Relaxed structures: Mg2Cd4HgSe7

One point defect at a time was put into Mg2Cd4HgSe7: Mg vacancy (site 2 of 2); Hg-on-Mg antisite (site 2 of 2). The perfect cell has 42 atoms. Its lattice was held, and the atoms relaxed.

Mg2Cd4HgSe7 (R3m), relaxed in r2SCAN:
{"group": "R3m", "cell": {"a": 4.307, "c": 73.777}, "sites": [["Cd", "3a", 0, 0, 0.1438], ["Cd", "3a", 0, 0, 0.7133], ["Cd", "3a", 0, 0, 0.8587], ["Cd", "3a", 0, 0, 0.9982], ["Hg", "3a", 0, 0, 0.4283], ["Mg", "3a", 0, 0, 0.285], ["Mg", "3a", 0, 0, 0.5727], ["Se", "3a", 0, 0, 0.1079], ["Se", "3a", 0, 0, 0.25], ["Se", "3a", 0, 0, 0.3921], ["Se", "3a", 0, 0, 0.5378], ["Se", "3a", 0, 0, 0.6773], ["Se", "3a", 0, 0, 0.8228], ["Se", "3a", 0, 0, 0.9621]]}

Mg2Cd4HgSe7 (R3m), relaxed in PBEsol:
{"group": "R3m", "cell": {"a": 4.282, "c": 73.19}, "sites": [["Cd", "3a", 0, 0, 0.1437], ["Cd", "3a", 0, 0, 0.7134], ["Cd", "3a", 0, 0, 0.8585], ["Cd", "3a", 0, 0, 0.9985], ["Hg", "3a", 0, 0, 0.4284], ["Mg", "3a", 0, 0, 0.2852], ["Mg", "3a", 0, 0, 0.5725], ["Se", "3a", 0, 0, 0.1078], ["Se", "3a", 0, 0, 0.25], ["Se", "3a", 0, 0, 0.3922], ["Se", "3a", 0, 0, 0.5374], ["Se", "3a", 0, 0, 0.6774], ["Se", "3a", 0, 0, 0.8225], ["Se", "3a", 0, 0, 0.9625]]}

A neutral Mg vacancy (site 2 of 2) in Mg2Cd4HgSe7 (R3m), 42-atom cell, spin-polarized, relaxed in r2SCAN:
41
Lattice="0 7.4603 0 6.4608 3.7301 0 -2.1536 -1.2434 -24.5923" pbc="T T T"
Cd -0.02 2.485 -24.379
Cd 2.147 6.213 -24.374
Cd 4.296 9.931 -24.379
Se 0.043 2.446 -21.78
Se 4.294 2.544 -21.78
Se 2.139 6.209 -21.781
Mg 2.142 3.751 -21.006
Mg 0.012 7.44 -21.006
Se 2.16 3.737 -18.424
Se 0.009 7.462 -18.424
Se 4.322 7.469 -18.447
Mg -0.001 4.973 -17.709
Mg 4.316 4.992 -17.726
Mg 2.174 8.702 -17.726
Se -0.001 4.973 -15.101
Se 4.312 4.984 -15.114
Se 2.165 8.703 -15.114
Cd 0.008 2.485 -14.214
Cd 4.309 2.495 -14.214
Cd 2.158 6.219 -14.213
Se 0.004 2.485 -11.538
Se 4.308 2.491 -11.538
Se 2.154 6.217 -11.537
Cd 2.154 3.731 -10.634
Cd 0.001 7.46 -10.634
Cd 4.31 7.462 -10.644
Se 2.149 3.731 -7.967
Se -0.001 7.456 -7.967
Se 4.308 7.461 -7.974
Hg -0.004 4.971 -6.981
Hg 4.306 4.975 -6.998
Hg 2.154 8.702 -6.998
Se 2.149 1.24 -4.343
Se -0.006 4.97 -4.33
Se 4.302 4.971 -4.343
Cd -0.004 2.479 -3.401
Cd 4.298 2.487 -3.401
Cd 2.152 6.216 -3.402
Se -0.012 2.481 -0.767
Se 4.296 2.48 -0.767
Se 2.141 6.21 -0.768

A neutral Mg vacancy (site 2 of 2) in Mg2Cd4HgSe7 (R3m), 42-atom cell, spin-polarized, relaxed in PBEsol:
41
Lattice="0 7.4164 0 6.4228 3.7082 0 -2.1409 -1.2361 -24.3966" pbc="T T T"
Cd -0.009 2.473 -24.161
Cd 2.141 6.181 -24.164
Cd 4.279 9.88 -24.161
Se -0.036 2.489 -21.588
Se 2.179 6.202 -21.592
Se 4.279 9.848 -21.588
Mg 2.138 3.711 -20.879
Mg 0.001 7.413 -20.879
Se 4.288 7.42 -18.405
Se 2.144 3.711 -18.288
Se 0.004 7.418 -18.288
Mg -0.027 4.929 -17.603
Mg 4.286 4.983 -17.608
Mg 2.177 8.637 -17.608
Se -0.006 4.941 -14.978
Se 4.284 4.954 -14.982
Se 2.151 8.649 -14.982
Cd 0.006 2.469 -14.103
Cd 4.282 2.479 -14.103
Cd 2.139 6.179 -14.103
Se 0.003 2.47 -11.44
Se 4.281 2.476 -11.44
Se 2.14 6.18 -11.44
Cd 4.283 7.417 -10.557
Cd 2.14 3.709 -10.547
Cd 0 7.415 -10.547
Se 2.138 3.71 -7.895
Se 0 7.413 -7.895
Se 4.284 7.418 -7.902
Hg -0.003 4.943 -6.922
Hg 4.282 4.946 -6.94
Hg 2.142 8.652 -6.94
Se 2.14 1.235 -4.302
Se -0.002 4.943 -4.288
Se 4.281 4.944 -4.302
Cd -0.001 2.465 -3.361
Cd 4.276 2.475 -3.361
Cd 2.144 6.182 -3.362
Se 2.137 6.178 -0.751
Se -0.003 2.47 -0.75
Se 4.278 2.471 -0.75

A neutral Hg-on-Mg antisite (site 2 of 2) in Mg2Cd4HgSe7 (R3m), 42-atom cell, relaxed in r2SCAN:
42
Lattice="0 7.4603 0 6.4608 3.7301 0 -2.1536 -1.2434 -24.5923" pbc="T T T"
Cd 0.002 2.486 -24.492
Cd 4.307 2.489 -24.492
Cd 2.152 6.216 -24.492
Se 0.064 2.45 -21.841
Se 4.307 2.56 -21.841
Se 2.09 6.18 -21.841
Mg 0 0 -21.013
Mg 2.153 3.73 -21.013
Hg 4.307 7.46 -20.999
Se 0 0 -18.438
Se 2.153 3.73 -18.438
Se 4.307 7.46 -18.321
Mg 2.135 1.254 -17.634
Mg 0.018 4.984 -17.634
Mg 4.307 4.953 -17.634
Se 2.148 1.246 -15.064
Se 0.005 4.976 -15.065
Se 4.307 4.967 -15.064
Cd -0.005 2.489 -14.155
Cd 2.157 6.219 -14.155
Cd 4.307 9.942 -14.155
Se -0.002 2.488 -11.507
Se 2.154 6.217 -11.507
Se 4.308 9.945 -11.507
Cd 0 0.001 -10.611
Cd 2.154 3.73 -10.611
Cd 4.306 7.46 -10.604
Se 0 0.002 -7.961
Se 2.156 3.729 -7.961
Se 4.306 7.46 -7.956
Hg 2.153 1.244 -7.011
Hg 0.002 4.975 -7.023
Hg 4.308 4.972 -7.011
Se 0 4.974 -4.357
Se 2.154 1.244 -4.347
Se 4.307 4.973 -4.347
Cd 0 2.49 -3.458
Cd 2.151 6.215 -3.458
Cd 4.31 9.945 -3.458
Se 0 2.492 -0.805
Se 2.15 6.215 -0.805
Se 4.312 9.945 -0.805

A neutral Hg-on-Mg antisite (site 2 of 2) in Mg2Cd4HgSe7 (R3m), 42-atom cell, relaxed in PBEsol:
42
Lattice="0 7.4164 0 6.4228 3.7082 0 -2.1409 -1.2361 -24.3966" pbc="T T T"
Cd 0 2.472 -24.316
Cd 4.282 2.472 -24.316
Cd 2.141 6.181 -24.315
Se 0.046 2.446 -21.686
Se 4.282 2.525 -21.686
Se 2.095 6.154 -21.686
Mg 0 0 -20.865
Mg 2.141 3.708 -20.865
Hg 4.282 7.416 -20.828
Se 0 0 -18.293
Se 2.141 3.708 -18.293
Se 4.282 7.416 -18.175
Mg 2.121 1.247 -17.484
Mg 4.282 4.921 -17.484
Mg 0.019 4.955 -17.485
Se 2.136 1.238 -14.917
Se 0.004 4.946 -14.918
Se 4.281 4.939 -14.917
Cd -0.004 2.474 -14.026
Cd 2.143 6.182 -14.026
Cd 4.281 9.884 -14.026
Se -0.002 2.473 -11.4
Se 2.142 6.181 -11.4
Se 4.282 9.887 -11.4
Cd 0 0 -10.52
Cd 2.141 3.708 -10.52
Cd 4.281 7.416 -10.514
Se 0.001 0.002 -7.891
Se 2.143 3.708 -7.891
Se 4.282 7.416 -7.887
Hg 2.141 1.237 -6.962
Hg 0.002 4.945 -6.969
Hg 4.283 4.944 -6.962
Se 2.141 1.236 -4.318
Se 0 4.945 -4.324
Se 4.282 4.944 -4.318
Cd 0 2.475 -3.44
Cd 2.139 6.179 -3.44
Cd 4.284 9.887 -3.44
Se 0 2.475 -0.808
Se 2.139 6.179 -0.808
Se 4.285 9.887 -0.808
